Relaxed structures from a DFT study of La on In's site in In2O3 (Ia-3); C2-symmetric In site, neutral

They can include metastable forms, forms that only their symmetry keeps from distorting, and reference structures, such as a clean host or a free molecule. Many lattices were held, and may come from another functional.

A supercell with the defect (31 In, 1 La and 48 O atoms), relaxed in r2SCAN:
80
Lattice="0 0 -10.1756 0 10.1756 0 10.1756 0 0" pbc="T T T"
In 7.625 2.192 -10.17
O 3.765 1.405 -9.3
O 6.527 3.741 -9.208
O 1.426 6.393 -9.215
O 8.678 8.818 -9.206
O 4.16 8.608 -8.932
O 9.2 1.414 -8.832
O 0.976 3.638 -8.827
O 8.834 6.033 -8.762
O 6.082 6.484 -8.83
O 1.218 9.106 -8.846
O 6.42 0.96 -8.745
O 3.746 4.126 -8.749
In 5.113 2.572 -7.973
In 10.122 7.595 -7.982
La 2.841 0 -7.632
In 7.962 0 -7.632
In 2.203 5.088 -7.632
In 7.294 5.088 -7.632
In 10.122 2.581 -7.281
In 5.113 7.604 -7.291
O 8.834 4.142 -6.501
O 3.747 6.05 -6.514
O 6.42 9.216 -6.518
O 1.219 1.07 -6.416
O 6.082 3.692 -6.433
O 0.976 6.537 -6.436
O 9.2 8.762 -6.432
O 4.161 1.567 -6.332
O 8.679 1.358 -6.058
O 6.527 6.434 -6.056
O 1.427 3.783 -6.048
O 3.766 8.77 -5.963
In 5.11 0.03 -5.06
In 7.621 2.908 -5.073
In 0.004 5.106 -5.084
In 5.09 5.091 -5.089
In 2.555 7.278 -5.068
In 7.625 7.984 -5.094
In 10.113 0.039 -5.047
In 2.518 2.255 -5.033
O 1.415 8.85 -4.153
O 6.52 1.358 -4.092
O 3.665 3.766 -4.094
O 8.747 6.44 -4.122
O 0.962 1.436 -3.701
O 9.21 3.67 -3.738
O 6.43 4.125 -3.656
O 1.348 6.066 -3.655
O 4.126 6.506 -3.743
O 6.07 8.754 -3.742
O 8.82 9.206 -3.653
O 3.735 0.987 -3.643
In 5.09 2.549 -2.875
In 10.171 7.63 -2.911
In 2.194 0 -2.544
In 7.279 0 -2.544
In 2.892 5.088 -2.544
In 7.981 5.088 -2.544
In 10.171 2.546 -2.178
In 5.09 7.626 -2.213
O 8.821 0.969 -1.435
O 1.348 4.11 -1.432
O 6.431 6.05 -1.432
O 0.961 8.739 -1.387
O 3.735 9.189 -1.445
O 6.07 1.421 -1.346
O 4.126 3.669 -1.346
O 9.21 6.506 -1.35
O 8.747 3.736 -0.966
O 3.666 6.41 -0.994
O 6.52 8.817 -0.995
O 1.416 1.325 -0.935
In 2.518 7.92 -0.055
In 2.554 2.898 -0.02
In 0.004 5.07 -0.004
In 5.09 5.085 0.001
In 7.621 7.267 -0.014
In 5.11 10.145 -0.027
In 10.113 10.137 -0.041

A supercell with the defect (63 In, 1 La and 96 O atoms), relaxed in r2SCAN:
160
Lattice="-10.1756 -10.1756 0 -10.1756 0 -10.1756 0 -10.1756 -10.1756" pbc="T T T"
O -11.673 -11.527 -19.38
O -14.299 -13.84 -19.007
O -16.609 -16.224 -18.925
In -13.061 -15.257 -17.805
In -12.396 -10.176 -17.807
In -15.267 -12.717 -17.466
In -10.23 -7.597 -17.456
O -16.605 -14.29 -16.69
O -13.931 -11.148 -16.688
O -14.264 -16.662 -16.609
O -11.15 -11.592 -16.606
O -8.955 -9.111 -16.593
O -16.188 -18.784 -16.508
O -18.928 -16.573 -16.224
O -13.834 -13.912 -16.237
O -11.673 -8.825 -16.235
In -12.71 -17.453 -15.261
In -15.258 -15.255 -15.263
In -17.807 -13.058 -15.266
In -12.724 -12.374 -15.267
In -15.236 -20.321 -15.235
In -10.238 -10.141 -15.221
In -7.656 -7.921 -15.207
O -13.819 -18.993 -14.274
O -16.683 -16.582 -14.268
O -11.597 -13.914 -14.295
O -8.758 -11.507 -14.311
O -13.852 -8.831 -14.287
O -11.138 -16.683 -13.917
O -16.234 -13.828 -13.93
O -14.292 -11.601 -13.925
O -9.214 -8.742 -13.88
O -11.151 -6.513 -13.917
O -13.915 -16.228 -13.837
O -19.008 -14.287 -13.834
O -8.829 -14.292 -13.834
O -11.53 -11.15 -13.825
O -6.437 -9.189 -13.819
In -15.256 -17.798 -13.053
In -10.173 -12.719 -13.066
In -17.466 -15.263 -12.72
In -12.368 -15.263 -12.72
In -13.068 -10.171 -12.723
In -7.98 -10.175 -12.715
In -2.892 -10.18 -12.716
In -12.38 -5.088 -12.72
In -10.173 -17.808 -12.372
In -15.256 -12.729 -12.386
In -5.094 -12.716 -12.379
In -10.185 -7.629 -12.357
O -11.531 -19.377 -11.614
O -8.829 -16.235 -11.605
O -13.915 -14.299 -11.602
O -19.389 -11.608 -11.56
O -16.612 -11.162 -11.62
O -6.438 -11.147 -11.603
O -11.522 -9.21 -11.598
O -8.832 -6.064 -11.605
O -11.139 -13.844 -11.522
O -9.207 -11.605 -11.523
O -14.283 -8.753 -11.527
O -4.117 -8.75 -11.515
O -6.057 -6.523 -11.509
O -11.151 -3.663 -11.523
O -16.683 -13.945 -11.171
O -13.818 -11.533 -11.165
O -3.676 -11.52 -11.153
O -11.597 -16.613 -11.144
O -6.518 -13.916 -11.145
O -8.753 -8.837 -11.13
O -11.61 -6.434 -11.144
In -7.623 -17.448 -10.198
In -10.17 -15.269 -10.172
In -5.092 -15.259 -10.175
In -12.71 -13.074 -10.178
In -17.832 -12.43 -10.232
In -7.634 -12.377 -10.174
In -15.236 -10.206 -10.204
In -10.177 -10.179 -10.173
In -5.094 -10.175 -10.176
In -12.724 -7.983 -10.173
In -2.548 -7.977 -10.172
In -7.631 -7.293 -10.173
In -10.178 -5.1 -10.183
In -5.083 -5.096 -10.176
In -12.741 -2.897 -10.188
O -16.584 -8.767 -9.305
O -8.748 -13.924 -9.204
O -11.603 -11.526 -9.206
O -6.519 -8.835 -9.2
O -13.828 -6.426 -9.21
O -3.659 -6.439 -9.202
O -8.753 -3.778 -9.215
O -16.187 -11.743 -8.931
O -9.2 -16.702 -8.825
O -14.265 -13.865 -8.83
O -6.063 -11.604 -8.834
O -3.756 -9.203 -8.751
O -11.15 -8.752 -8.83
O -0.975 -8.76 -8.833
O -9.206 -6.525 -8.833
O -11.531 -4.132 -8.764
O -8.955 -1.065 -8.847
O -11.508 -14.302 -8.747
O -8.834 -11.15 -8.748
O -13.921 -9.218 -8.744
O -6.429 -6.061 -8.75
In -10.176 -12.721 -7.974
In -15.235 -7.601 -7.975
In -5.092 -7.634 -7.973
In -10.23 -2.579 -7.983
In -7.975 -15.26 -7.628
La -17.506 -10.176 -7.631
In -12.372 -10.176 -7.632
In -7.292 -10.176 -7.632
In -7.975 -5.092 -7.636
In -2.885 -5.094 -7.634
In -10.176 -7.631 -7.289
In -5.06 -2.575 -7.288
O -13.921 -11.133 -6.52
O -8.835 -9.201 -6.515
O -11.507 -6.049 -6.516
O -1.355 -6.043 -6.5
O -6.434 -4.128 -6.514
O -9.206 -13.826 -6.43
O -11.15 -11.6 -6.433
O -6.063 -8.748 -6.43
O -4.123 -6.511 -6.433
O -9.2 -3.649 -6.438
O -6.518 -11.516 -6.063
O -11.603 -8.825 -6.058
O -8.747 -6.427 -6.059
O -3.653 -3.749 -6.053
O -6.408 -1.409 -5.958
In -10.178 -15.251 -5.08
In -12.723 -12.368 -5.09
In -10.177 -10.172 -5.09
In -5.094 -10.176 -5.088
In -7.635 -7.974 -5.089
In -2.566 -7.279 -5.076
In -10.17 -5.082 -5.091
In -5.092 -5.093 -5.089
In -7.623 -2.903 -5.065
O -8.752 -11.514 -4.134
O -6.518 -6.436 -4.118
O -1.435 -3.741 -4.119
O -11.521 -11.142 -3.666
O -6.438 -9.204 -3.66
O -9.207 -8.746 -3.741
O -3.751 -6.057 -3.657
O -6.052 -3.678 -3.733
O -4.107 -1.422 -3.737
In -10.185 -12.723 -2.906
In -5.094 -7.635 -2.885
In -7.98 -10.176 -2.549
In -7.282 -5.088 -2.544
O -6.052 -6.498 -1.355
O -3.751 -4.119 -1.431
O -8.758 -8.844 -0.953
In -0.062 -0.035 -0.043

A supercell with the defect (31 In, 1 La and 48 O atoms), relaxed in HSE06:
80
Lattice="0 0 -10.1514 0 10.1514 0 10.1514 0 0" pbc="T T T"
In 7.606 2.185 -10.145
O 3.753 1.402 -9.275
O 6.509 3.731 -9.184
O 1.421 6.377 -9.192
O 8.657 8.797 -9.184
O 4.148 8.591 -8.908
O 9.174 1.41 -8.809
O 0.973 3.631 -8.805
O 6.067 6.467 -8.808
O 1.215 9.082 -8.827
O 6.404 0.959 -8.726
O 3.735 4.115 -8.73
O 8.811 6.022 -8.741
In 5.1 2.566 -7.956
In 10.097 7.577 -7.964
La 2.835 0 -7.614
In 7.942 0 -7.614
In 2.195 5.076 -7.614
In 7.274 5.076 -7.613
In 10.097 2.574 -7.263
In 5.1 7.585 -7.272
O 8.811 4.129 -6.486
O 3.736 6.037 -6.497
O 6.404 9.192 -6.501
O 1.216 1.07 -6.4
O 6.067 3.684 -6.418
O 0.974 6.521 -6.422
O 9.174 8.741 -6.418
O 4.148 1.56 -6.319
O 8.658 1.354 -6.044
O 1.421 3.775 -6.034
O 6.509 6.42 -6.043
O 3.753 8.75 -5.953
In 7.601 2.901 -5.062
In 0.003 5.094 -5.072
In 5.077 5.079 -5.076
In 2.547 7.259 -5.056
In 7.606 7.967 -5.082
In 5.096 0.029 -5.047
In 10.089 0.038 -5.036
In 2.512 2.249 -5.022
O 6.501 1.355 -4.081
O 3.656 3.756 -4.082
O 8.727 6.426 -4.111
O 1.41 8.828 -4.14
O 0.96 1.433 -3.692
O 9.183 3.663 -3.729
O 4.114 6.49 -3.733
O 6.056 8.734 -3.732
O 3.724 0.986 -3.635
O 6.414 4.113 -3.649
O 1.344 6.053 -3.648
O 8.798 9.184 -3.646
In 5.076 2.543 -2.869
In 10.145 7.612 -2.904
In 2.186 0 -2.538
In 7.26 0 -2.538
In 2.885 5.076 -2.538
In 7.961 5.076 -2.538
In 10.145 2.54 -2.172
In 5.076 7.608 -2.206
O 8.798 0.967 -1.429
O 1.344 4.099 -1.427
O 6.415 6.038 -1.427
O 0.96 8.719 -1.384
O 3.724 9.166 -1.441
O 6.057 1.417 -1.343
O 4.113 3.661 -1.343
O 9.184 6.489 -1.347
O 8.727 3.726 -0.965
O 3.656 6.395 -0.994
O 6.5 8.796 -0.994
O 1.41 1.324 -0.936
In 2.512 7.902 -0.054
In 2.547 2.893 -0.02
In 0.002 5.058 -0.004
In 5.077 5.072 0
In 7.601 7.25 -0.014
In 5.096 10.123 -0.028
In 10.089 10.114 -0.04

A supercell with the defect (31 In, 1 La and 48 O atoms), relaxed in PBEsol:
80
Lattice="0 0 -10.1698 0 10.1698 0 10.1698 0 0" pbc="T T T"
In 7.62 2.189 -10.164
O 3.756 1.401 -9.289
O 6.52 3.739 -9.201
O 1.422 6.394 -9.207
O 8.676 8.813 -9.199
O 4.156 8.608 -8.925
O 9.192 1.412 -8.826
O 0.974 3.639 -8.822
O 8.827 6.032 -8.759
O 6.077 6.479 -8.825
O 1.223 9.108 -8.835
O 6.413 0.961 -8.741
O 3.741 4.121 -8.745
In 5.108 2.57 -7.971
In 10.117 7.593 -7.98
La 2.847 0 -7.628
In 7.957 0 -7.627
In 2.197 5.085 -7.627
In 7.287 5.085 -7.627
In 10.117 2.577 -7.275
In 5.108 7.6 -7.285
O 8.827 4.138 -6.496
O 3.742 6.049 -6.509
O 6.413 9.209 -6.513
O 1.224 1.064 -6.418
O 6.076 3.69 -6.429
O 0.974 6.53 -6.433
O 9.191 8.758 -6.429
O 4.157 1.562 -6.33
O 8.677 1.356 -6.056
O 6.52 6.43 -6.053
O 1.423 3.777 -6.047
O 3.756 8.769 -5.966
In 5.105 0.03 -5.058
In 7.616 2.907 -5.071
In 0.003 5.102 -5.081
In 5.086 5.088 -5.086
In 2.551 7.273 -5.066
In 7.62 7.982 -5.091
In 10.108 0.038 -5.046
In 2.517 2.249 -5.033
O 6.514 1.358 -4.089
O 3.664 3.763 -4.092
O 8.741 6.436 -4.119
O 1.411 8.844 -4.146
O 0.961 1.434 -3.702
O 9.202 3.669 -3.736
O 6.425 4.122 -3.655
O 1.346 6.063 -3.655
O 4.121 6.502 -3.74
O 6.065 8.75 -3.74
O 8.814 9.2 -3.652
O 3.731 0.986 -3.645
In 5.086 2.548 -2.876
In 10.164 7.626 -2.909
In 2.189 0 -2.542
In 7.272 0 -2.542
In 2.891 5.085 -2.543
In 7.977 5.085 -2.543
In 10.164 2.544 -2.176
In 5.085 7.622 -2.209
O 8.814 0.97 -1.432
O 1.346 4.107 -1.429
O 6.425 6.048 -1.43
O 0.961 8.736 -1.383
O 3.731 9.184 -1.441
O 6.065 1.419 -1.344
O 4.12 3.668 -1.345
O 9.203 6.502 -1.349
O 8.742 3.734 -0.967
O 3.664 6.408 -0.993
O 6.514 8.812 -0.995
O 1.412 1.326 -0.939
In 2.517 7.92 -0.052
In 2.55 2.898 -0.019
In 0.003 5.068 -0.004
In 5.086 5.082 0.001
In 7.616 7.262 -0.014
In 5.105 10.14 -0.026
In 10.108 10.132 -0.039
